BaLuAl4Ge4 (P2/m)

This crystal was derived from SrLuAl4Ge4 (P2/m; itself made from LuAl2Ge2 by substitution) by replacing Sr by Ba.

How was it computed?
PBE: plane-wave DFT (VASP), gave the structure
SevenNet-0: machine-learned potential, relaxed for itself

Computing times, on virtual CPUs of a shared server
Method | k-points | One run
PBE (VASP) | 4×7×4 | not given
r2SCAN (GPAW) | 4×7×4 | 3.5 min on 8 CPUs
SevenNet-0 | n/a | under 1 s on 1 CPU
One run is the wall time to compute the 10-atom cell from scratch, at fixed geometry with those k-points, plus any analysis of its bands, orbitals and charges, which differs between methods.

The density of states is a broadened average over interpolated bands, and can be 20% or more from the value at the Fermi level itself.

Where are the atoms?
data_BaLuAl4Ge4
_symmetry_space_group_name_H-M 'P2/m'
_symmetry_Int_Tables_number 10
_cell_length_a 7.13
_cell_length_b 4.284
_cell_length_c 7.468
_cell_angle_alpha 90
_cell_angle_beta 90.2
_cell_angle_gamma 90
loop_
_atom_site_label
_atom_site_fract_x
_atom_site_fract_y
_atom_site_fract_z
Al1 0.352 0.5 0.3246
Al2 0.6145 0 0.1654
Ge1 0.2853 0.5 0.6775
Ge2 0.2475 0 0.1469
Ba1 0 0 0.5
Lu1 0 0.5 0

What is known of its stability?
At 0 K, SevenNet-0 finds no imaginary vibration in a supercell of 20 atoms.

What does the calculation predict?
Property | PBE | SevenNet-0
Formation energy (eV/atom) | −0.339 | −0.364
Volume per atom (Å³) | 22.81 | 22.96
Bulk modulus (GPa) | n/a | 56
Density of states at E_F (states/eV per atom) | 0.23 | n/a

It has no band gap in PBE.